Relaxed structures: Ru2PSb

Films of Ru2PSb with (100) faces were cut to different thicknesses. Each has the bulk's composition, and bare surfaces. Indices refer to the conventional cell of the ordered crystal (Pmn21). The in-plane lattice was held at the bulk's, and all atoms relaxed.

The (100) surface of Ru2PSb (Pmn21), 4.7 Å film, relaxed in PBE:
12
Lattice="6.4665 0 0 0 6.2683 0 0 0 16.1408" pbc="T T F"
Sb 0.116 6.019 6.192
P 3.552 3.416 6.611
Ru 4.527 1.355 6.724
Ru 1.803 1.735 6.75
P 2.954 0.28 8.07
Sb 6.258 2.831 8.07
Ru 2.047 4.401 8.07
Ru 4.804 5.046 8.07
Ru 4.527 1.355 9.416
Ru 1.803 1.735 9.39
P 3.552 3.416 9.53
Sb 0.116 6.019 9.949

The (100) surface of Ru2PSb (Pmn21), 6.3 Å film, relaxed in PBE:
16
Lattice="6.4665 0 0 0 6.2683 0 0 0 17.7111" pbc="T T F"
Sb 6.46 6.252 5.847
P 3.111 3.288 6.264
Ru 4.524 1.573 6.751
Ru 1.677 1.69 7.009
P 3.058 0.127 7.824
Ru 4.987 5.087 7.759
Ru 2.222 4.233 8.2
Sb 6.115 2.823 8.345
Sb 0.351 5.957 9.366
Ru 4.244 1.099 9.511
P 3.408 3.261 9.887
Ru 1.479 1.953 9.952
Ru 4.789 4.824 10.702
Ru 1.943 4.707 10.96
P 3.355 0.154 11.447
Sb 0.006 3.118 11.864

The (100) surface of Ru2PSb (Pmn21), 7.9 Å film, relaxed in PBE:
20
Lattice="6.4665 0 0 0 6.2683 0 0 0 19.2815" pbc="T T F"
Sb 0.118 6.044 6.093
P 3.553 3.394 6.587
Ru 4.531 1.318 6.806
Ru 1.804 1.789 6.795
Sb 6.234 2.833 7.971
Ru 4.77 5.031 7.981
P 2.893 0.309 8.077
Ru 2.041 4.362 8.176
Ru 4.483 1.259 9.641
Ru 1.665 1.865 9.641
P 3.646 3.536 9.641
Sb 0.242 5.864 9.641
Ru 2.041 4.362 11.105
P 2.893 0.309 11.205
Sb 6.234 2.833 11.311
Ru 4.77 5.031 11.301
Ru 4.531 1.318 12.475
Ru 1.804 1.789 12.486
P 3.553 3.394 12.694
Sb 0.118 6.044 13.189

The (100) surface of Ru2PSb (Pmn21), 9.4 Å film, relaxed in PBE:
24
Lattice="6.4665 0 0 0 6.2683 0 0 0 20.8519" pbc="T T F"
Sb 0.107 6.024 6.12
P 3.547 3.378 6.617
Ru 4.536 1.3 6.838
Ru 1.802 1.812 6.828
Sb 6.223 2.842 7.984
P 2.876 0.301 8.081
Ru 4.74 5.026 8.102
Ru 2.001 4.366 8.196
Sb 0.267 5.903 9.577
Ru 4.514 1.275 9.685
Ru 1.715 1.866 9.67
P 3.606 3.518 9.663
P 2.86 0.384 11.189
Ru 1.953 4.409 11.167
Ru 4.752 5 11.182
Sb 6.2 2.768 11.275
Ru 4.466 1.232 12.656
Ru 1.726 1.892 12.75
P 3.591 3.435 12.771
Sb 0.244 5.976 12.868
Ru 1.93 4.434 14.014
Ru 4.664 4.946 14.024
P 2.919 0.244 14.235
Sb 6.36 2.89 14.732
